Relaxed structures: Ni3Cu4

Hydrostatic pressure was applied to Ni3Cu4. The atoms and the lattice relaxed at each pressure.

Ni3Cu4 (I4/mmm), at 4 GPa, spin-polarized, relaxed in PBEsol (VASP):
{"group": "I4/mmm", "cell": {"a": 2.47, "c": 24.467}, "sites": [["Cu", "4e", 0, 0, 0.1444], ["Cu", "4e", 0, 0, 0.4291], ["Ni", "2a", 0, 0, 0], ["Ni", "4e", 0, 0, 0.2839]]}

Ni3Cu4 (I4/mmm), at 8 GPa, spin-polarized, relaxed in PBEsol (VASP):
{"group": "I4/mmm", "cell": {"a": 2.456, "c": 24.314}, "sites": [["Cu", "4e", 0, 0, 0.1443], ["Cu", "4e", 0, 0, 0.4291], ["Ni", "2a", 0, 0, 0], ["Ni", "4e", 0, 0, 0.284]]}

Ni3Cu4 (I4/mmm), at 12 GPa, spin-polarized, relaxed in PBEsol (VASP):
{"group": "I4/mmm", "cell": {"a": 2.442, "c": 24.174}, "sites": [["Cu", "4e", 0, 0, 0.1442], ["Cu", "4e", 0, 0, 0.429], ["Ni", "2a", 0, 0, 0], ["Ni", "4e", 0, 0, 0.2841]]}

Ni3Cu4 (I4/mmm), at 16 GPa, spin-polarized, relaxed in PBEsol (VASP):
{"group": "I4/mmm", "cell": {"a": 2.43, "c": 24.045}, "sites": [["Cu", "4e", 0, 0, 0.1442], ["Cu", "4e", 0, 0, 0.429], ["Ni", "2a", 0, 0, 0], ["Ni", "4e", 0, 0, 0.2842]]}
